Relaxed structures: MgCd5ZnTe7

In MgCd5ZnTe7, one Te atom in 21 (site 5 of 7) was replaced by S, Cl or Se. All runs used one cell of 42 atoms, in which the atoms and the lattice relaxed.

S substituting for Te (site 5 of 7) in MgCd5ZnTe7 (R3m), 1 in 21, relaxed in r2SCAN:
42
Lattice="0 7.893 0 -6.8353 3.9465 0 0 -2.6308 26.0871" pbc="T T T"
Te -2.285 1.319 0.895
Te -4.55 5.266 0.895
Te 0 5.255 0.895
Cd -2.29 1.322 3.723
Cd 0 5.249 3.723
Cd -4.546 5.268 3.723
Te -4.578 2.643 4.734
Te 0 2.607 4.734
Te -2.258 6.59 4.734
Cd 0 2.446 7.566
Cd -4.717 2.724 7.567
Cd -2.118 6.67 7.567
S 0 0 8.448
Te -2.278 3.947 8.426
Te -4.557 7.893 8.426
Mg 0 0 10.922
Mg -2.278 3.947 11.205
Mg -4.557 7.893 11.205
Te -2.235 1.29 12.034
Te -4.601 5.237 12.034
Te 0 5.313 12.035
Cd -2.252 1.3 14.866
Cd -4.584 5.246 14.866
Cd 0 5.293 14.867
Te -4.538 2.621 15.881
Te 0 2.652 15.881
Te -2.297 6.567 15.881
Cd -4.553 2.63 18.709
Cd 0 2.633 18.709
Cd -2.282 6.577 18.709
Te 0 -0.001 19.708
Te -2.277 3.947 19.717
Te -4.558 7.894 19.717
Zn 0 -0.003 22.36
Zn -2.276 3.948 22.366
Zn -4.559 7.894 22.366
Te -2.278 1.315 23.127
Te -4.558 5.262 23.127
Te 0 5.263 23.141
Cd -2.278 1.315 25.96
Cd -4.558 5.262 25.96
Cd 0 5.263 25.983

S substituting for Te (site 5 of 7) in MgCd5ZnTe7 (R3m), 1 in 21, relaxed in PBEsol:
42
Lattice="0 7.8213 0.0001 -6.7729 3.9107 0 0 -2.6069 25.8389" pbc="T T T"
Te -2.265 1.307 0.882
Te -4.508 5.218 0.882
Te 0 5.208 0.882
Cd -2.268 1.31 3.682
Cd -4.505 5.22 3.682
Cd 0 5.203 3.682
Te -4.534 2.618 4.677
Te 0 2.586 4.677
Te -2.239 6.529 4.677
Cd 0 2.427 7.481
Cd -4.671 2.697 7.482
Cd -2.102 6.608 7.482
S 0 0 8.331
Te -2.258 3.911 8.331
Te -4.515 7.821 8.331
Mg 0 0 10.798
Mg -2.257 3.911 11.102
Mg -4.516 7.821 11.102
Te -2.208 1.275 11.937
Te -4.565 5.185 11.937
Te 0 5.272 11.938
Cd -2.229 1.287 14.739
Cd -4.543 5.198 14.739
Cd 0 5.247 14.74
Te -4.495 2.596 15.739
Te 0 2.63 15.739
Te -2.278 6.506 15.739
Cd -4.511 2.607 18.538
Cd 0 2.61 18.538
Cd -2.261 6.517 18.538
Te 0 -0.001 19.523
Te -2.256 3.912 19.533
Te -4.517 7.823 19.533
Zn 0 -0.003 22.156
Zn -2.255 3.912 22.164
Zn -4.518 7.823 22.164
Te -2.257 1.303 22.908
Te -4.516 5.214 22.908
Te 0 5.215 22.924
Cd -2.257 1.303 25.713
Cd -4.516 5.214 25.713
Cd 0 5.215 25.736

Cl substituting for Te (site 5 of 7) in MgCd5ZnTe7 (R3m), 1 in 21, relaxed in r2SCAN:
42
Lattice="0 7.9288 0.0074 -6.8742 3.9644 0.0037 0 -2.6185 26.2136" pbc="T T T"
Te -2.294 1.314 0.842
Te -4.581 5.278 0.845
Te 0 5.272 0.847
Cd -2.324 1.334 3.656
Cd 0 5.244 3.661
Cd -4.55 5.298 3.66
Te 0 2.596 4.694
Te -4.616 2.654 4.688
Te -2.258 6.618 4.691
Cd -4.579 2.639 7.493
Cd 0 2.733 7.489
Cd -2.295 6.604 7.497
Te -2.307 3.968 8.542
Te -4.567 7.932 8.546
Cl 0 0.056 8.674
Mg 0 0.027 11.138
Mg -2.292 3.981 11.344
Mg -4.582 7.945 11.348
Te 0 5.344 12.144
Te -2.259 1.318 12.153
Te -4.615 5.283 12.157
Cd -2.271 1.328 15.016
Cd -4.603 5.292 15.02
Cd 0 5.329 15.009
Te -4.57 2.65 15.992
Te 0 2.677 15.991
Te -2.304 6.615 15.996
Cd -4.582 2.659 18.842
Cd 0 2.665 18.842
Cd -2.292 6.624 18.846
Te 0 0.017 19.813
Te -2.292 3.98 19.822
Te -4.582 7.944 19.826
Zn 0 0.015 22.483
Zn -2.29 3.98 22.491
Zn -4.584 7.944 22.495
Te -2.292 1.335 23.212
Te -4.583 5.3 23.216
Te 0 5.299 23.215
Cd -2.292 1.339 26.036
Cd -4.583 5.303 26.039
Cd 0 5.303 26.045

Cl substituting for Te (site 5 of 7) in MgCd5ZnTe7 (R3m), 1 in 21, relaxed in PBEsol:
42
Lattice="0 7.8627 0.0038 -6.8177 3.9314 0.0019 0 -2.6083 25.9111" pbc="T T T"
Te -2.277 1.306 0.832
Te -4.541 5.237 0.834
Te 0 5.231 0.835
Cd -2.309 1.329 3.618
Cd 0 5.199 3.619
Cd -4.508 5.261 3.619
Te -4.582 2.638 4.623
Te 0 2.575 4.624
Te -2.235 6.569 4.625
Cd -4.509 2.605 7.392
Cd 0 2.71 7.388
Cd -2.309 6.536 7.394
Te -2.281 3.936 8.441
Te -4.537 7.868 8.443
Cl 0 0.029 8.461
Mg 0 0.013 10.938
Mg -2.273 3.94 11.235
Mg -4.545 7.871 11.237
Te -2.223 1.289 12.018
Te -4.595 5.221 12.02
Te 0 5.308 12.015
Cd -2.246 1.305 14.853
Cd -4.572 5.236 14.855
Cd 0 5.283 14.851
Te -4.527 2.617 15.812
Te 0 2.65 15.812
Te -2.291 6.549 15.814
Cd -4.543 2.629 18.632
Cd 0 2.634 18.632
Cd -2.274 6.56 18.634
Te 0 0.008 19.585
Te -2.273 3.938 19.596
Te -4.545 7.869 19.597
Zn 0 0.006 22.235
Zn -2.271 3.939 22.244
Zn -4.546 7.87 22.246
Te -2.273 1.315 22.942
Te -4.545 5.247 22.944
Te 0 5.247 22.947
Cd -2.272 1.318 25.74
Cd -4.545 5.249 25.742
Cd 0 5.251 25.752

Se substituting for Te (site 5 of 7) in MgCd5ZnTe7 (R3m), 1 in 21, relaxed in r2SCAN:
42
Lattice="0 7.9086 0.0001 -6.8488 3.9543 0 0 -2.636 26.1492" pbc="T T T"
Te -2.287 1.32 0.875
Te -4.562 5.275 0.875
Te 0 5.268 0.875
Cd -2.291 1.323 3.705
Cd -4.558 5.277 3.705
Cd 0 5.264 3.705
Te -4.579 2.644 4.707
Te 0 2.621 4.707
Te -2.269 6.598 4.707
Cd 0 2.524 7.539
Cd -4.663 2.692 7.539
Cd -2.186 6.647 7.539
Se 0 0 8.465
Te -2.283 3.954 8.456
Te -4.566 7.909 8.456
Mg 0 0 11.058
Mg -2.283 3.954 11.241
Mg -4.566 7.909 11.241
Te -2.255 1.302 12.098
Te -4.594 5.256 12.098
Te 0 5.305 12.098
Cd -2.266 1.308 14.931
Cd -4.583 5.262 14.931
Cd 0 5.292 14.932
Te -4.554 2.63 15.939
Te 0 2.65 15.939
Te -2.295 6.584 15.939
Cd -4.564 2.636 18.769
Cd 0 2.638 18.769
Cd -2.285 6.59 18.769
Te 0 -0.001 19.762
Te -2.282 3.955 19.768
Te -4.567 7.909 19.768
Zn 0 -0.002 22.414
Zn -2.281 3.955 22.418
Zn -4.567 7.91 22.418
Te -2.282 1.318 23.177
Te -4.566 5.272 23.177
Te 0 5.273 23.186
Cd -2.282 1.318 26.012
Cd -4.566 5.272 26.012
Cd 0 5.273 26.026

Se substituting for Te (site 5 of 7) in MgCd5ZnTe7 (R3m), 1 in 21, relaxed in PBEsol:
42
Lattice="0 7.8375 0 -6.7869 3.9188 0 0 -2.6124 25.9015" pbc="T T T"
Te -2.267 1.308 0.862
Te -4.52 5.227 0.862
Te 0 5.221 0.862
Cd -2.27 1.31 3.662
Cd -4.517 5.229 3.662
Cd 0 5.217 3.662
Te -4.537 2.62 4.65
Te 0 2.598 4.65
Te -2.25 6.539 4.65
Cd 0 2.506 7.453
Cd -4.617 2.666 7.453
Cd -2.17 6.584 7.453
Se 0 0 8.352
Te -2.262 3.919 8.36
Te -4.525 7.838 8.36
Mg 0 0 10.94
Mg -2.262 3.919 11.136
Mg -4.525 7.837 11.136
Te -2.231 1.288 12.002
Te -4.556 5.207 12.002
Te 0 5.262 12.003
Cd -2.244 1.296 14.805
Cd -4.543 5.214 14.805
Cd 0 5.246 14.806
Te -4.512 2.605 15.798
Te 0 2.627 15.798
Te -2.275 6.524 15.798
Cd -4.522 2.612 18.597
Cd 0 2.614 18.597
Cd -2.265 6.531 18.598
Te 0 0 19.578
Te -2.262 3.92 19.584
Te -4.525 7.838 19.584
Zn 0 -0.002 22.211
Zn -2.261 3.92 22.216
Zn -4.526 7.838 22.216
Te -2.262 1.306 22.958
Te -4.525 5.225 22.958
Te 0 5.226 22.968
Cd -2.262 1.306 25.765
Cd -4.525 5.225 25.765
Cd 0 5.226 25.78
